Relaxed structures: MgSnAs2

Films of MgSnAs2 with (11-20) faces were cut to different thicknesses. Each has the bulk's composition, and bare surfaces. Indices refer to the conventional cell of the ordered crystal (R3m). The in-plane lattice was held at the bulk's, and all atoms relaxed.

The (11-20) surface of MgSnAs2 (R3m), 6.4 Å film, relaxed in PBE (GPAW):
12
Lattice="7.4514 0.0144 0 -2.5372 7.0693 0 0 0 17.2826" pbc="T T F"
As 1.207 4.411 6.142
As 6.23 0.871 6.32
Sn -0.994 3.409 6.847
Mg 1.265 6.943 6.861
Sn -0.025 0.182 8.641
As 2.421 1.092 8.641
Mg 2.027 3.664 8.641
As 4.692 4.518 8.641
Sn -0.994 3.409 10.435
Mg 1.265 6.943 10.421
As 6.23 0.871 10.963
As 1.207 4.411 11.14

The (11-20) surface of MgSnAs2 (R3m), 8.6 Å film, relaxed in PBE (GPAW):
16
Lattice="7.4514 0.0144 0 -2.5372 7.0693 0 0 0 19.4239" pbc="T T F"
As 1.192 4.424 5.996
As 6.205 0.871 6.425
Sn -0.929 3.428 6.904
Mg 1.292 6.828 7.063
Mg 2.148 3.584 8.372
Sn 0.063 0.126 8.607
As 4.754 4.481 8.619
As 2.475 1.052 8.81
As 1.207 4.586 10.614
As 6.022 0.946 10.805
Sn -1.206 3.66 10.816
Mg 3.417 0.049 11.052
Mg 2.56 3.293 12.361
Sn -2.198 6.963 12.52
As 4.937 4.406 12.999
As 2.461 0.889 13.428
